Relaxed structures: Zr8C4O3

One point defect at a time was put into Zr8C4O3: C vacancy (site 1 of 3); Zr vacancy (next to 3 C and 2 O). The perfect cell has 30 atoms. Its lattice was held, and the atoms relaxed.

A neutral C vacancy (site 1 of 3) in Zr8C4O3 (C2/m), 30-atom cell, relaxed in r2SCAN:
{"group": "C2/m", "cell": {"a": 9.315, "b": 9.326, "c": 9.283, "beta": 90.24}, "sites": [["C", "2d", 0, 0.5, 0.5], ["C", "4i", 0.25, 0.5, 0.2498], ["C", "8j", 0.0001, 0.2489, 0.2508], ["O", "4e", 0.25, 0.25, 0], ["O", "4f", 0.25, 0.25, 0.5], ["O", "4i", 0.2493, 0.5, 0.7489], ["Zr", "4g", 0, 0.2476, 0], ["Zr", "4h", 0, 0.257, 0.5], ["Zr", "4i", 0.0001, 0, 0.7537], ["Zr", "4i", 0.0014, 0.5, 0.252], ["Zr", "4i", 0.2421, 0.5, 0.4939], ["Zr", "4i", 0.2498, 0.5, 0.0039], ["Zr", "8j", 0.2497, 0.2405, 0.7532]]}

A neutral C vacancy (site 1 of 3) in Zr8C4O3 (C2/m), 30-atom cell, relaxed in PBEsol:
{"group": "C2/m", "cell": {"a": 9.232, "b": 9.242, "c": 9.212, "beta": 90.23}, "sites": [["C", "2d", 0, 0.5, 0.5], ["C", "4i", 0.25, 0, 0.7503], ["C", "8j", 0.0001, 0.2488, 0.2505], ["O", "4e", 0.25, 0.25, 0], ["O", "4f", 0.25, 0.25, 0.5], ["O", "4i", 0.2499, 0.5, 0.7495], ["Zr", "4g", 0, 0.2483, 0], ["Zr", "4h", 0, 0.2567, 0.5], ["Zr", "4i", 0.0005, 0, 0.7527], ["Zr", "4i", 0.0012, 0.5, 0.2524], ["Zr", "4i", 0.2425, 0.5, 0.4949], ["Zr", "4i", 0.2499, 0, 0.9964], ["Zr", "8j", 0.2499, 0.2423, 0.7527]]}

A neutral Zr vacancy (next to 3 C and 2 O) in Zr8C4O3 (C2/m), 30-atom cell, relaxed in r2SCAN:
29
Lattice="0.0202 -4.6632 4.6573 0.0202 4.6632 4.6573 -9.2829 0 0.0008" pbc="T T T"
O 0.009 -2.318 2.335
Zr -6.876 -2.24 2.298
Zr -9.209 0.003 2.255
C -6.926 -0.005 2.324
O -2.325 -0.009 2.327
O -4.621 -2.295 2.412
Zr -4.679 0.002 2.439
Zr -6.889 2.24 2.357
C 0.02 -4.658 4.657
Zr 0.02 -2.39 4.657
C -6.949 -2.318 4.655
Zr -4.621 -2.337 4.658
C -2.293 -2.318 4.66
C -4.621 -0.075 4.658
Zr -6.849 0.026 4.656
Zr -2.394 0.026 4.659
C -7.019 2.348 4.657
C -2.224 2.348 4.658
Zr 0.02 2.382 4.657
Zr -6.968 4.641 4.658
Zr -2.274 4.641 4.657
O -4.621 -2.295 6.903
Zr -4.564 0.002 6.876
O 0.031 -2.318 6.979
Zr -2.366 -2.24 7.018
O -6.918 -0.009 6.988
C -2.316 -0.005 6.991
Zr -2.353 2.24 6.959
Zr -0.033 0.003 7.061

A neutral Zr vacancy (next to 3 C and 2 O) in Zr8C4O3 (C2/m), 30-atom cell, relaxed in PBEsol:
29
Lattice="0.0196 -4.6209 4.6157 0.0196 4.6209 4.6157 -9.2122 0 0.0017" pbc="T T T"
Zr -9.15 0.002 2.241
O 0.009 -2.3 2.312
Zr -6.828 -2.235 2.285
C -6.877 -0.003 2.305
O -2.305 -0.005 2.306
Zr -6.837 2.235 2.331
O -4.589 -2.281 2.379
Zr -4.637 0.001 2.409
C 0.02 -4.618 4.616
Zr 0.02 -2.364 4.616
C -6.896 -2.298 4.615
Zr -4.587 -2.308 4.617
C -2.278 -2.298 4.618
C -4.587 -0.063 4.617
Zr -6.801 0.025 4.616
Zr -2.372 0.025 4.617
C -6.957 2.326 4.616
C -2.216 2.326 4.617
Zr 0.02 2.357 4.616
Zr -6.918 4.6 4.617
Zr -2.255 4.6 4.616
Zr -4.537 0.001 6.824
O -4.584 -2.281 6.855
O 0.03 -2.3 6.92
Zr -2.345 -2.235 6.949
O -6.868 -0.005 6.927
C -2.296 -0.003 6.928
Zr -2.336 2.235 6.903
Zr -0.024 0.002 6.993
